Magnetic moments of Cd4Cr6O13 (I-43m)

The starting structure is that of Ca4Al6O13 (I-43m), with Al replaced by Cr, and Ca replaced by Cd.

VASP relaxed the atoms and the lattice in PBE+U, with PBE PAW potentials (O, Cr_pv, Cd), a 520 eV cutoff, Gaussian smearing of 0.05 eV, U = 3.7 eV on Cr d and 4×4×4 k-points along the computed cell's own vectors. r2SCAN was run once at that geometry, with no U, from the same starting spins. Its potential for Cr has the 3p shell in the core. The spins are collinear and spin–orbit coupling is left out, so no moment has an orbital part. An atom's moment is the part within a sphere round it, so the atoms' moments needn't add up to the cell's. In a test, such moments on V to Ni lay typically 0.2 to 0.4 μB from measured ordered moments. In a test, a search of spin orders like the one below ended with antiparallel spins for three in four known antiferromagnets, and with parallel ones for seven in eight ferromagnets.

Computing times, on virtual CPUs of a shared Intel Xeon server
Method | k-points | Work | Runs | Total CPU time
PBE+U (VASP) | 4×4×4 | 1 cell of 23 atoms, relaxed | 8 | 13 h
r2SCAN (VASP) | 4×4×4 | 1 cell of 23 atoms, fixed geometry | 1 | 38 min
A total includes any relaxation, mostly from another method's geometry, and further runs for band edges, spin states, other properties or references, whose cells and meshes can differ.

A machine-learned potential finds that the relaxed structure, once disturbed, distorts and gains about 200 meV per atom or more. In a metal, r2SCAN tends to overstate moments. The PBE+U formation energy is against the pure elements, each relaxed by the same method but with no U on Cr. It includes the fitted corrections of Wang et al. (2021) that the Materials Project uses: −0.687 eV for each O and −1.999 eV for each Cr. In a test on known compounds, such values lay typically 0.05 eV per atom from measured enthalpies, and over 0.18 in one case of ten. It doesn't show whether the crystal is stable against other compounds.

The crystal is cubic, I-43m (No. 217), with a = 9.098 Å. These and the sites are of the conventional cell, and the computed one has 23 atoms.

Element | Site | Position | Spin moment in PBE+U (μB) | Spin moment in r2SCAN (μB)
O | 2a | 0, 0, 0 | 0.00 | 0.00
O | 24g | 0.1218, 0.1218, 0.3895 | −0.07 | −0.05
Cr | 12d | 0, 1/4, 1/2 | 2.93 | 2.86
Cd | 8c | 0.1429, 0.1429, 0.1429 | 0.04 | 0.05

Property | Method and value
Net spin moment of the 23-atom cell | PBE+U gives 17.97 μB, r2SCAN gives 17.95 μB
Formation energy | PBE+U gives −1.613 eV/atom
Volume | PBE+U gives 16.37 Å³ per atom

In PBE+U the state given has parallel spins, and no gap or one of under 0.1 eV. Its spins started with sizes of 4 μB on Cr. The crystal was first relaxed from a start with parallel spins, and two other patterns of signs were then tried at that geometry. The first state is the one given. The nearest other had antiparallel spins that don't cancel, with a net moment of 11.97 μB for this cell, and lay 24 meV per atom of Cr above it. An order that wasn't tried may lie lower. The relaxation kept the symmetry of the atoms and their starting spins. Any distortions of under 0.02 Å were then averaged out.